Computed properties of InBPSb (P3m1)

InBPSb was built from InAlPSb (P3m1; itself made from InP by substitution) by replacing Al by B.

Method
PBE: plane-wave DFT (VASP), gave the structure
HSE06: hybrid DFT (VASP), at the PBE geometry
PET-MAD-S 1.6: machine-learned potential, relaxed for itself
LAK: meta-GGA DFT (VASP), relaxed for itself

Computing times, on virtual CPUs of a shared server
Method | k-points | One run
PBE (VASP) | 8×8×4 | 68 s on 1 CPU
LAK (VASP) | 8×8×4 | 2.4 min on 2 CPUs
HSE06 (VASP) | 4×4×2 | 2.1 min on 2 CPUs
PET-MAD-S 1.6 | n/a | under 1 s on 1 CPU
One run is the wall time to compute the 4-atom cell from scratch, at fixed geometry with those k-points, plus any analysis of its bands, orbitals and charges, which differs between methods.

The HSE06 k-mesh misses a band edge, which was reached by a step of 0.13 eV along the PBE bands. The formation energy's elemental references include orthorhombic P. The hardness isn't simulated, but is estimated as 0.151 times the shear modulus, by Teter's empirical rule. In tests on known covalent crystals, that was typically within 20% of the measured hardness, and at times 50% off. It leaves out the hardening of real samples by alloying, dopants and other defects.

Structure
The crystal is trigonal (P3m1). Its primitive cell in fractional coordinates:
a, b, c = 3.926, 3.926, 6.672 Å; α, β, γ = 90°, 90°, 120°
B 0 0 0.5267
P 0 0 0.8241
In 0.6667 0.3333 0.9868
Sb 0.6667 0.3333 0.4124

In has 3 P at 2.51 and 1 Sb at 2.84 Å; B has 1 P at 1.98 and 3 Sb at 2.39 Å.

Properties
Property | PBE | HSE06 | PET-MAD-S 1.6 | LAK
Band gap (eV) | 0.24 | 0.92 | n/a | 0.71
Formation energy (eV/atom) | 0.144 | n/a | 0.035 | 0.026
Volume per atom (Å³) | 22.26 | n/a | 21.74 | 22.82
Bulk modulus (GPa) | 70 | n/a | 77 | n/a
Vickers hardness estimate (GPa) | 6.8 | n/a | 6.4 | n/a
Shear modulus (GPa) | 45 | n/a | 42 | n/a

Stability
At 0 K, PBE finds no imaginary vibration at the zone centre. In PBE it is unstable against its elements.